Orthorhombic Be3CdSe2Te2 from first principles

Be3CdSe2Te2 was modelled from Be2SeTe (P-4m2) by replacing 25% of the Be by Cd in an ordered pattern.

r2SCAN: meta-GGA DFT (our DFT code), gave the structure
HSE06: hybrid DFT (VASP), at the r2SCAN geometry
PBEsol: plane-wave DFT (our DFT code), relaxed for itself

Computing times, on virtual CPUs of a shared AMD EPYC server
Method | k-points | One run
r2SCAN (our DFT code) | 5×5×5 | 64 s on 1 CPU
PBEsol (our DFT code) | 5×5×5 | 37 s on 1 CPU
r2SCAN+D3(BJ)-ATM (our DFT code) | 5×5×5 | 35 s on 1 CPU
DD-r2SCANH (our DFT code) | 3×3×3 | 82 s on 1 CPU
HSE06 (VASP) | 3×3×3 | not given
One run is the wall time to compute the 8-atom cell from scratch, at fixed geometry with those k-points, plus any analysis of its bands, orbitals and charges, which differs between methods. One run of DD-r2SCANH (our DFT code) leaves out the run for its permittivity. Semilocal runs correct the energies, forces and stresses of HSE06 (VASP) for a coarse k-mesh, and a single run's time leaves them out.

Spin-orbit coupling is left out of the properties listed below, though the crystal holds Te. The HSE06 k-mesh is coarse, which can put its gap about 0.05 eV off.

The crystal is orthorhombic (Fmm2). Its primitive cell in POSCAR format:
Be3CdSe2Te2
1.0
-4.025 4.0064 0
-4.025 -4.0064 0
4.025 0 5.5795
Cd Be Se Te
1 3 2 2
Direct
0.3856 0.8856 0.2712
0.886 0.386 0.272
0.1152 0.1152 0.7304
0.6152 0.6152 0.7304
0.2319 0.7319 0.5199
0.788 0.288 0.5199
0.965 0.0131 0.9781
0.5131 0.465 0.9781

Be has 2 Se at 2.26 to 2.33 and 2 Te at 2.44 to 2.45 Å; Cd has 2 Se at 2.63 and 2 Te at 2.74 Å.

At 0 K, r2SCAN finds no imaginary vibration at the zone centre. Its r2SCAN energy of mixing from Be2SeTe and Cd2SeTe in the P-4m2 structure is +45 meV/atom.

Property | r2SCAN | HSE06 | PBEsol
Band gap (eV) | 1.98 | 2.34 | 1.49
Formation energy (eV/atom) | −0.613 | n/a | −0.482
Volume per atom (Å³) | 22.49 | n/a | 21.90
Mean static permittivity | 9.3 | n/a | 9.7
Bulk modulus (GPa) | n/a | n/a | 62
Harmonic-mean electron mass (m_e) | 0.341 | 0.332 | 0.335

In r2SCAN the gap is direct in this ordered cell; the valence edge is mainly Te p.